Relaxed structures: Hf2SnO6

Hydrostatic pressure was applied to Hf2SnO6. The atoms and the lattice relaxed at each pressure.

Hf2SnO6 (P-3m1), at 2.5 GPa, relaxed in PBEsol (VASP):
{"group": "P-3m1", "cell": {"a": 3.519, "c": 8.895}, "sites": [["Hf", "2d", "1/3", "2/3", 0.6636], ["O", "2c", 0, 0, 0.2528], ["O", "2d", "1/3", "2/3", 0.4194], ["O", "2d", "1/3", "2/3", 0.9135], ["Sn", "1a", 0, 0, 0]]}

Hf2SnO6 (P-3m1), at 5 GPa, relaxed in PBEsol (VASP):
{"group": "P-3m1", "cell": {"a": 3.509, "c": 8.86}, "sites": [["Hf", "2d", "1/3", "2/3", 0.6638], ["O", "2c", 0, 0, 0.2524], ["O", "2d", "1/3", "2/3", 0.4193], ["O", "2d", "1/3", "2/3", 0.9136], ["Sn", "1a", 0, 0, 0]]}

Hf2SnO6 (P-3m1), at 7.5 GPa, relaxed in PBEsol (VASP):
{"group": "P-3m1", "cell": {"a": 3.499, "c": 8.828}, "sites": [["Hf", "2d", "1/3", "2/3", 0.664], ["O", "2c", 0, 0, 0.2521], ["O", "2d", "1/3", "2/3", 0.4192], ["O", "2d", "1/3", "2/3", 0.9137], ["Sn", "1a", 0, 0, 0]]}

Hf2SnO6 (P-3m1), at 10 GPa, relaxed in PBEsol (VASP):
{"group": "P-3m1", "cell": {"a": 3.49, "c": 8.798}, "sites": [["Hf", "2d", "1/3", "2/3", 0.6641], ["O", "2c", 0, 0, 0.2518], ["O", "2d", "1/3", "2/3", 0.4191], ["O", "2d", "1/3", "2/3", 0.9138], ["Sn", "1a", 0, 0, 0]]}
